Tetragonal NaBiHf2O6 from first principles

The starting structure is that of SrTiO3 (I4/mcm), with Ti replaced by Hf and Sr replaced by equal parts of Na and Bi in one ordered arrangement.

How was it computed?
PBEsol: plane-wave DFT (VASP), gave the structure
HSE06@PBE: hybrid DFT (GPAW), at the PBEsol geometry
PET-OMat-S: machine-learned potential, relaxed for itself

Computing times, on virtual CPUs of a shared server
Method | k-points | One run
PBEsol (VASP) | 6×6×6 | not given
LAK (VASP) | 6×6×6 | not given
HSE06@PBE (GPAW) | 3×3×3 | 2.2 min on 4 CPUs
PET-OMat-S | n/a | under 1 s on 1 CPU
One run is the wall time to compute the 10-atom cell from scratch, at fixed geometry with those k-points, plus any analysis of its bands, orbitals and charges, which differs between methods.

A machine-learned potential finds that this structure, once disturbed, distorts and gains at least 39 meV per atom. Spin-orbit coupling is left out of the properties listed below, though the crystal holds Bi.

What does the calculation predict?
Property | Method and value
Band gap (eV) | PBEsol gives 2.36, HSE06@PBE gives 3.67
Formation energy (eV/atom) | PBEsol gives −2.735
Volume per atom (Å³) | PBEsol gives 12.99, PET-OMat-S gives 13.37
Harmonic-mean electron mass (m_e) | PBEsol gives 0.463

In PBEsol the gap is nearly direct; the valence edge is mainly O p; the conduction edge is mainly Bi p.

What is known of its stability?
At 0 K, PET-OMat-S finds it unstable, with imaginary vibration at the zone centre (down to 161i cm⁻¹).

Where are the atoms?
The crystal is tetragonal (I-42m). Its primitive cell in fractional coordinates:
a, b, c = 5.72, 5.72, 5.72 Å; α, β, γ = 121.18°, 121.18°, 87.98°
O 0.5509 0.5509 0.6378
O 0.0869 0.4491 0
O 0.4491 0.0869 0
O 0.9131 0.9131 0.3622
O 0.5 0 0.5
O 0 0.5 0.5
Na 0 0 0
Hf 0.75 0.25 0.5
Hf 0.25 0.75 0.5
Bi 0.5 0.5 0

Bi has 8 O at 2.39 to 2.81 Å.